Relaxed structures: HfB12

Films of HfB12 with (001) faces were cut to different thicknesses. Each has the bulk's composition, and bare surfaces. The in-plane lattice was held at the bulk's, and all atoms relaxed.

HfB12 (Fm-3m), relaxed in TM (VASP):
{"group": "Fm-3m", "cell": {"a": 7.332}, "sites": [["B", "48i", 0, 0.1698, 0.3302], ["Hf", "4a", 0, 0, 0]]}

The (001) surface of HfB12 (Fm-3m), 3.7 Å film, relaxed in r2SCAN (our DFT code):
13
Lattice="5.2135 0 0 0 5.2135 0 0 0 15.4937" pbc="T T F"
B 0.835 0.835 6.509
B 4.379 0.835 6.509
B 0.835 4.379 6.509
B 4.379 4.379 6.509
B 1.784 0 7.747
B 3.43 0 7.747
B 0 1.784 7.747
Hf 2.607 2.607 7.747
B 0 3.43 7.747
B 0.835 0.835 8.985
B 4.379 0.835 8.985
B 0.835 4.379 8.985
B 4.379 4.379 8.985

The (001) surface of HfB12 (Fm-3m), 3.7 Å film, relaxed in PBEsol (our DFT code):
13
Lattice="5.1971 0 0 0 5.1971 0 0 0 15.4937" pbc="T T F"
B 0.838 0.838 6.511
B 4.359 0.838 6.511
B 0.838 4.359 6.511
B 4.359 4.359 6.511
B 1.776 0 7.747
B 3.421 0 7.747
B 0 1.776 7.747
Hf 2.599 2.599 7.747
B 0 3.421 7.747
B 0.838 0.838 8.983
B 4.359 0.838 8.983
B 0.838 4.359 8.983
B 4.359 4.359 8.983

The (001) surface of HfB12 (Fm-3m), 3.7 Å film, relaxed in LDA (GPAW):
13
Lattice="5.1545 0 0 0 5.1545 0 0 0 15.4937" pbc="T T F"
B 0.832 0.832 6.525
B 4.323 0.832 6.525
B 0.832 4.323 6.525
B 4.323 4.323 6.525
B 1.761 0 7.747
B 3.393 0 7.747
B 0 1.761 7.747
Hf 2.577 2.577 7.747
B 0 3.393 7.747
B 0.832 0.832 8.969
B 4.323 0.832 8.969
B 0.832 4.323 8.969
B 4.323 4.323 8.969

The (001) surface of HfB12 (Fm-3m), 3.7 Å film, relaxed in TM (VASP):
13
Lattice="5.1843 0 0 0 5.1843 0 0 0 15.4937" pbc="T T F"
B 0.837 0.837 6.505
B 4.347 0.837 6.505
B 0.837 4.347 6.505
B 4.347 4.347 6.505
B 1.771 0 7.747
B 3.413 0 7.747
B 0 1.771 7.747
Hf 2.592 2.592 7.747
B 0 3.413 7.747
B 0.837 0.837 8.988
B 4.347 0.837 8.988
B 0.837 4.347 8.988
B 4.347 4.347 8.988

The (001) surface of HfB12 (Fm-3m), 7.3 Å film, relaxed in r2SCAN (our DFT code):
26
Lattice="5.2135 0 0 0 5.2135 0 0 0 19.1686" pbc="T T F"
B 0.845 0.845 6.544
B 4.369 0.845 6.544
B 0.845 4.369 6.544
B 4.369 4.369 6.544
B 1.784 0 7.733
B 3.429 0 7.733
B 0 1.784 7.733
B 0 3.429 7.733
Hf 2.607 2.607 7.84
B 0.883 0.883 8.996
B 4.33 0.883 8.996
B 0.883 4.33 8.996
B 4.33 4.33 8.996
B 1.723 1.723 10.173
B 3.49 1.723 10.173
B 1.723 3.49 10.173
B 3.49 3.49 10.173
Hf 0 0 11.329
B 2.607 0.823 11.436
B 0.823 2.607 11.436
B 4.391 2.607 11.436
B 2.607 4.391 11.436
B 1.762 1.762 12.625
B 3.451 1.762 12.625
B 1.762 3.451 12.625
B 3.451 3.451 12.625

The (001) surface of HfB12 (Fm-3m), 7.3 Å film, relaxed in PBEsol (our DFT code):
26
Lattice="5.1971 0 0 0 5.1971 0 0 0 19.1686" pbc="T T F"
B 0.845 0.845 6.546
B 4.352 0.845 6.546
B 0.845 4.352 6.546
B 4.352 4.352 6.546
B 1.776 0 7.738
B 3.421 0 7.738
B 0 1.776 7.738
B 0 3.421 7.738
Hf 2.599 2.599 7.875
B 0.88 0.88 8.995
B 4.317 0.88 8.995
B 0.88 4.317 8.995
B 4.317 4.317 8.995
B 1.718 1.718 10.173
B 3.479 1.718 10.173
B 1.718 3.479 10.173
B 3.479 3.479 10.173
Hf 0 0 11.293
B 2.599 0.822 11.431
B 0.822 2.599 11.431
B 4.375 2.599 11.431
B 2.599 4.375 11.431
B 1.754 1.754 12.623
B 3.443 1.754 12.623
B 1.754 3.443 12.623
B 3.443 3.443 12.623

The (001) surface of HfB12 (Fm-3m), 7.3 Å film, relaxed in LDA (GPAW):
26
Lattice="5.1545 0 0 0 5.1545 0 0 0 19.1686" pbc="T T F"
B 0.837 0.837 6.568
B 4.317 0.837 6.568
B 0.837 4.317 6.568
B 4.317 4.317 6.568
B 1.761 0 7.75
B 3.394 0 7.75
B 0 1.761 7.75
B 0 3.394 7.75
Hf 2.577 2.577 7.896
B 0.873 0.873 8.998
B 4.281 0.873 8.998
B 0.873 4.281 8.998
B 4.281 4.281 8.998
B 1.704 1.704 10.171
B 3.45 1.704 10.171
B 1.704 3.45 10.171
B 3.45 3.45 10.171
Hf 0 0 11.272
B 2.577 0.817 11.419
B 0.817 2.577 11.419
B 4.338 2.577 11.419
B 2.577 4.338 11.419
B 1.74 1.74 12.6
B 3.415 1.74 12.6
B 1.74 3.415 12.6
B 3.415 3.415 12.6

The (001) surface of HfB12 (Fm-3m), 7.3 Å film, relaxed in TM (VASP):
26
Lattice="5.1843 0 0 0 5.1843 0 0 0 19.1686" pbc="T T F"
B 0.847 0.847 6.541
B 4.337 0.847 6.541
B 0.847 4.337 6.541
B 4.337 4.337 6.541
B 1.772 0 7.741
B 3.412 0 7.741
B 0 1.772 7.741
B 0 3.412 7.741
Hf 2.592 2.592 7.858
B 0.879 0.879 8.996
B 4.305 0.879 8.996
B 0.879 4.305 8.996
B 4.305 4.305 8.996
B 1.713 1.713 10.173
B 3.471 1.713 10.173
B 1.713 3.471 10.173
B 3.471 3.471 10.173
Hf 0 0 11.311
B 2.592 0.82 11.427
B 0.82 2.592 11.427
B 4.364 2.592 11.427
B 2.592 4.364 11.427
B 1.745 1.745 12.628
B 3.439 1.745 12.628
B 1.745 3.439 12.628
B 3.439 3.439 12.628

The (001) surface of HfB12 (Fm-3m), 11.0 Å film, relaxed in r2SCAN (our DFT code):
39
Lattice="5.2135 0 0 0 5.2135 0 0 0 22.8435" pbc="T T F"
B 0.843 0.843 6.565
B 4.371 0.843 6.565
B 0.843 4.371 6.565
B 4.371 4.371 6.565
B 1.788 0 7.737
B 3.425 0 7.737
B 0 1.788 7.737
B 0 3.425 7.737
Hf 2.607 2.607 7.867
B 0.88 0.88 8.993
B 4.334 0.88 8.993
B 0.88 4.334 8.993
B 4.334 4.334 8.993
B 1.724 1.724 10.163
B 3.49 1.724 10.163
B 1.724 3.49 10.163
B 3.49 3.49 10.163
Hf 0 0 11.422
B 2.607 0.837 11.422
B 0.837 2.607 11.422
B 4.377 2.607 11.422
B 2.607 4.377 11.422
B 1.724 1.724 12.681
B 3.49 1.724 12.681
B 1.724 3.49 12.681
B 3.49 3.49 12.681
B 0.88 0.88 13.85
B 4.334 0.88 13.85
B 0.88 4.334 13.85
B 4.334 4.334 13.85
Hf 2.607 2.607 14.976
B 1.788 0 15.106
B 3.425 0 15.106
B 0 1.788 15.106
B 0 3.425 15.106
B 0.843 0.843 16.278
B 4.371 0.843 16.278
B 0.843 4.371 16.278
B 4.371 4.371 16.278

The (001) surface of HfB12 (Fm-3m), 11.0 Å film, relaxed in PBEsol (our DFT code):
39
Lattice="5.1971 0 0 0 5.1971 0 0 0 22.8435" pbc="T T F"
B 0.844 0.844 6.57
B 4.353 0.844 6.57
B 0.844 4.353 6.57
B 4.353 4.353 6.57
B 1.781 0 7.747
B 3.417 0 7.747
B 0 1.781 7.747
B 0 3.417 7.747
Hf 2.599 2.599 7.892
B 0.877 0.877 8.996
B 4.32 0.877 8.996
B 0.877 4.32 8.996
B 4.32 4.32 8.996
B 1.718 1.718 10.167
B 3.479 1.718 10.167
B 1.718 3.479 10.167
B 3.479 3.479 10.167
Hf 0 0 11.422
B 2.599 0.836 11.422
B 0.836 2.599 11.422
B 4.361 2.599 11.422
B 2.599 4.361 11.422
B 1.718 1.718 12.677
B 3.479 1.718 12.677
B 1.718 3.479 12.677
B 3.479 3.479 12.677
B 0.877 0.877 13.847
B 4.32 0.877 13.847
B 0.877 4.32 13.847
B 4.32 4.32 13.847
Hf 2.599 2.599 14.951
B 1.781 0 15.097
B 3.417 0 15.097
B 0 1.781 15.097
B 0 3.417 15.097
B 0.844 0.844 16.274
B 4.353 0.844 16.274
B 0.844 4.353 16.274
B 4.353 4.353 16.274

The (001) surface of HfB12 (Fm-3m), 11.0 Å film, relaxed in LDA (GPAW):
39
Lattice="5.1545 0 0 0 5.1545 0 0 0 22.8435" pbc="T T F"
B 0.836 0.836 6.607
B 4.318 0.836 6.607
B 0.836 4.318 6.607
B 4.318 4.318 6.607
B 1.765 0 7.773
B 3.39 0 7.773
B 0 1.765 7.773
B 0 3.39 7.773
Hf 2.577 2.577 7.925
B 0.869 0.869 9.013
B 4.285 0.869 9.013
B 0.869 4.285 9.013
B 4.285 4.285 9.013
B 1.705 1.705 10.176
B 3.45 1.705 10.176
B 1.705 3.45 10.176
B 3.45 3.45 10.176
Hf 0 0 11.422
B 2.577 0.83 11.422
B 0.83 2.577 11.422
B 4.324 2.577 11.422
B 2.577 4.324 11.422
B 1.705 1.705 12.667
B 3.45 1.705 12.667
B 1.705 3.45 12.667
B 3.45 3.45 12.667
B 0.869 0.869 13.831
B 4.285 0.869 13.831
B 0.869 4.285 13.831
B 4.285 4.285 13.831
Hf 2.577 2.577 14.918
B 1.765 0 15.07
B 3.39 0 15.07
B 0 1.765 15.07
B 0 3.39 15.07
B 0.836 0.836 16.237
B 4.318 0.836 16.237
B 0.836 4.318 16.237
B 4.318 4.318 16.237

The (001) surface of HfB12 (Fm-3m), 11.0 Å film, relaxed in TM (VASP):
39
Lattice="5.1843 0 0 0 5.1843 0 0 0 22.8435" pbc="T T F"
B 0.845 0.845 6.572
B 4.339 0.845 6.572
B 0.845 4.339 6.572
B 4.339 4.339 6.572
B 1.776 0 7.756
B 3.408 0 7.756
B 0 1.776 7.756
B 0 3.408 7.756
Hf 2.592 2.592 7.89
B 0.875 0.875 9.003
B 4.309 0.875 9.003
B 0.875 4.309 9.003
B 4.309 4.309 9.003
B 1.713 1.713 10.17
B 3.471 1.713 10.17
B 1.713 3.471 10.17
B 3.471 3.471 10.17
Hf 0 0 11.422
B 2.592 0.832 11.422
B 0.832 2.592 11.422
B 4.352 2.592 11.422
B 2.592 4.352 11.422
B 1.713 1.713 12.674
B 3.471 1.713 12.674
B 1.713 3.471 12.674
B 3.471 3.471 12.674
B 0.875 0.875 13.84
B 4.309 0.875 13.84
B 0.875 4.309 13.84
B 4.309 4.309 13.84
Hf 2.592 2.592 14.953
B 1.776 0 15.087
B 3.408 0 15.087
B 0 1.776 15.087
B 0 3.408 15.087
B 0.845 0.845 16.272
B 4.339 0.845 16.272
B 0.845 4.339 16.272
B 4.339 4.339 16.272
